Relaxed structures: IrSn4

Films of IrSn4 with (010) faces were cut to different thicknesses. Each has the bulk's composition, and bare surfaces. The in-plane lattice was held at the bulk's, and all atoms relaxed.

The (010) surface of IrSn4 (Ccce), 5.7 Å film, relaxed in r2SCAN:
10
Lattice="6.2997 0 0 0 6.3462 0 0 0 15.9204" pbc="T T F"
Sn 4.182 1.048 6.576
Sn 1.033 2.125 6.576
Sn 5.267 4.222 6.576
Sn 2.117 5.298 6.576
Ir 0 0 7.96
Ir 3.15 3.173 7.96
Sn 2.117 1.048 9.344
Sn 5.267 2.125 9.344
Sn 1.033 4.222 9.344
Sn 4.182 5.298 9.344

The (010) surface of IrSn4 (Ccce), 5.7 Å film, relaxed in PBEsol:
10
Lattice="6.2678 0 0 0 6.3264 0 0 0 15.9204" pbc="T T F"
Sn 4.171 1.056 6.563
Sn 1.037 2.107 6.563
Sn 5.231 4.219 6.563
Sn 2.097 5.27 6.563
Ir 0 0 7.96
Ir 3.134 3.163 7.96
Sn 2.097 1.056 9.358
Sn 5.231 2.107 9.358
Sn 1.037 4.219 9.358
Sn 4.171 5.27 9.358

The (010) surface of IrSn4 (Ccce), 11.5 Å film, relaxed in r2SCAN:
20
Lattice="6.2997 0 0 0 6.3462 0 0 0 21.6584" pbc="T T F"
Sn 4.47 1.34 6.4
Sn 1.321 1.833 6.4
Sn 4.979 4.513 6.4
Sn 1.829 5.006 6.4
Ir 0 0 8.061
Ir 3.15 3.173 8.061
Sn 2.079 1.095 9.401
Sn 5.229 2.078 9.401
Sn 1.07 4.268 9.401
Sn 4.22 5.251 9.401
Sn 5.229 1.095 12.257
Sn 2.079 2.078 12.257
Sn 4.22 4.268 12.257
Sn 1.07 5.251 12.257
Ir 3.15 0 13.597
Ir 0 3.173 13.597
Sn 1.321 1.34 15.259
Sn 4.47 1.833 15.259
Sn 1.829 4.513 15.259
Sn 4.979 5.006 15.259

The (010) surface of IrSn4 (Ccce), 11.5 Å film, relaxed in PBEsol:
20
Lattice="6.2678 0 0 0 6.3264 0 0 0 21.6584" pbc="T T F"
Sn 4.226 1.11 6.534
Sn 1.092 2.053 6.534
Sn 5.175 4.273 6.534
Sn 2.041 5.216 6.534
Ir 0 0 8.03
Ir 3.134 3.163 8.03
Sn 2.083 1.069 9.403
Sn 5.217 2.094 9.403
Sn 1.051 4.232 9.403
Sn 4.184 5.258 9.403
Sn 5.217 1.069 12.256
Sn 2.083 2.094 12.256
Sn 4.184 4.232 12.256
Sn 1.051 5.258 12.256
Ir 3.134 0 13.629
Ir 0 3.163 13.629
Sn 1.092 1.11 15.124
Sn 4.226 2.053 15.124
Sn 2.041 4.273 15.124
Sn 5.175 5.216 15.124

The (010) surface of IrSn4 (Ccce), 17.2 Å film, relaxed in r2SCAN:
30
Lattice="6.2997 0 0 0 6.3462 0 0 0 27.3964" pbc="T T F"
Sn 4.46 1.326 6.386
Sn 1.311 1.847 6.386
Sn 4.989 4.499 6.386
Sn 1.839 5.02 6.386
Ir 0 0 8.037
Ir 3.15 3.173 8.037
Sn 2.082 1.088 9.378
Sn 5.232 2.085 9.378
Sn 1.068 4.261 9.378
Sn 4.218 5.258 9.378
Sn 5.198 1.129 12.23
Sn 2.048 2.044 12.23
Sn 4.251 4.302 12.23
Sn 1.102 5.218 12.23
Ir 3.15 0 13.698
Ir 0 3.173 13.698
Sn 1.102 1.129 15.167
Sn 4.251 2.044 15.167
Sn 2.048 4.302 15.167
Sn 5.198 5.218 15.167
Sn 4.218 1.088 18.018
Sn 1.068 2.085 18.018
Sn 5.232 4.261 18.018
Sn 2.082 5.258 18.018
Ir 0 0 19.36
Ir 3.15 3.173 19.36
Sn 1.839 1.326 21.011
Sn 4.989 1.847 21.011
Sn 1.311 4.499 21.011
Sn 4.46 5.02 21.011

The (010) surface of IrSn4 (Ccce), 17.2 Å film, relaxed in PBEsol:
30
Lattice="6.2678 0 0 0 6.3264 0 0 0 27.3964" pbc="T T F"
Sn 4.282 1.168 6.518
Sn 1.148 1.995 6.518
Sn 5.12 4.332 6.518
Sn 1.986 5.158 6.518
Ir 0 0 8.064
Ir 3.134 3.163 8.064
Sn 2.076 1.071 9.431
Sn 5.21 2.092 9.431
Sn 1.058 4.234 9.431
Sn 4.191 5.255 9.431
Sn 5.191 1.092 12.256
Sn 2.057 2.071 12.256
Sn 4.21 4.255 12.256
Sn 1.077 5.234 12.256
Ir 3.134 0 13.698
Ir 0 3.163 13.698
Sn 1.077 1.092 15.141
Sn 4.21 2.071 15.141
Sn 2.057 4.255 15.141
Sn 5.191 5.234 15.141
Sn 4.191 1.071 17.966
Sn 1.058 2.092 17.966
Sn 5.21 4.234 17.966
Sn 2.076 5.255 17.966
Ir 0 0 19.332
Ir 3.134 3.163 19.332
Sn 1.986 1.168 20.878
Sn 5.12 1.995 20.878
Sn 1.148 4.332 20.878
Sn 4.282 5.158 20.878

The (010) surface of IrSn4 (Ccce), 23.0 Å film, relaxed in r2SCAN:
40
Lattice="6.2997 0 0 0 6.3462 0 0 0 33.1344" pbc="T T F"
Sn 4.456 1.325 6.348
Sn 1.306 1.848 6.348
Sn 4.993 4.498 6.348
Sn 1.844 5.021 6.348
Ir 0 0 7.997
Ir 3.15 3.173 7.997
Sn 2.089 1.081 9.336
Sn 5.239 2.092 9.336
Sn 1.061 4.254 9.336
Sn 4.21 5.265 9.336
Sn 5.188 1.141 12.191
Sn 2.038 2.032 12.191
Sn 4.261 4.314 12.191
Sn 1.111 5.205 12.191
Ir 3.15 0 13.676
Ir 0 3.173 13.676
Sn 1.1 1.122 15.143
Sn 4.25 2.051 15.143
Sn 2.049 4.296 15.143
Sn 5.199 5.224 15.143
Sn 4.25 1.122 17.991
Sn 1.1 2.051 17.991
Sn 5.199 4.296 17.991
Sn 2.049 5.224 17.991
Ir 0 0 19.458
Ir 3.15 3.173 19.458
Sn 2.038 1.141 20.943
Sn 5.188 2.032 20.943
Sn 1.111 4.314 20.943
Sn 4.261 5.205 20.943
Sn 5.239 1.081 23.798
Sn 2.089 2.092 23.798
Sn 4.21 4.254 23.798
Sn 1.061 5.265 23.798
Ir 3.15 0 25.137
Ir 0 3.173 25.137
Sn 1.306 1.325 26.787
Sn 4.456 1.848 26.787
Sn 1.844 4.498 26.787
Sn 4.993 5.021 26.787

The (010) surface of IrSn4 (Ccce), 23.0 Å film, relaxed in PBEsol:
40
Lattice="6.2678 0 0 0 6.3264 0 0 0 33.1344" pbc="T T F"
Sn 4.272 1.16 6.533
Sn 1.138 2.004 6.533
Sn 5.13 4.323 6.533
Sn 1.996 5.167 6.533
Ir 0 0 8.062
Ir 3.134 3.163 8.062
Sn 2.08 1.068 9.434
Sn 5.214 2.096 9.434
Sn 1.054 4.231 9.434
Sn 4.188 5.259 9.434
Sn 5.189 1.096 12.261
Sn 2.055 2.067 12.261
Sn 4.213 4.259 12.261
Sn 1.079 5.23 12.261
Ir 3.134 0 13.706
Ir 0 3.163 13.706
Sn 1.082 1.093 15.158
Sn 4.215 2.07 15.158
Sn 2.052 4.257 15.158
Sn 5.186 5.233 15.158
Sn 4.215 1.093 17.976
Sn 1.082 2.07 17.976
Sn 5.186 4.257 17.976
Sn 2.052 5.233 17.976
Ir 0 0 19.429
Ir 3.134 3.163 19.429
Sn 2.055 1.096 20.874
Sn 5.189 2.067 20.874
Sn 1.079 4.259 20.874
Sn 4.213 5.23 20.874
Sn 5.214 1.068 23.7
Sn 2.08 2.096 23.7
Sn 4.188 4.231 23.7
Sn 1.054 5.259 23.7
Ir 3.134 0 25.072
Ir 0 3.163 25.072
Sn 1.138 1.16 26.602
Sn 4.272 2.004 26.602
Sn 1.996 4.323 26.602
Sn 5.13 5.167 26.602
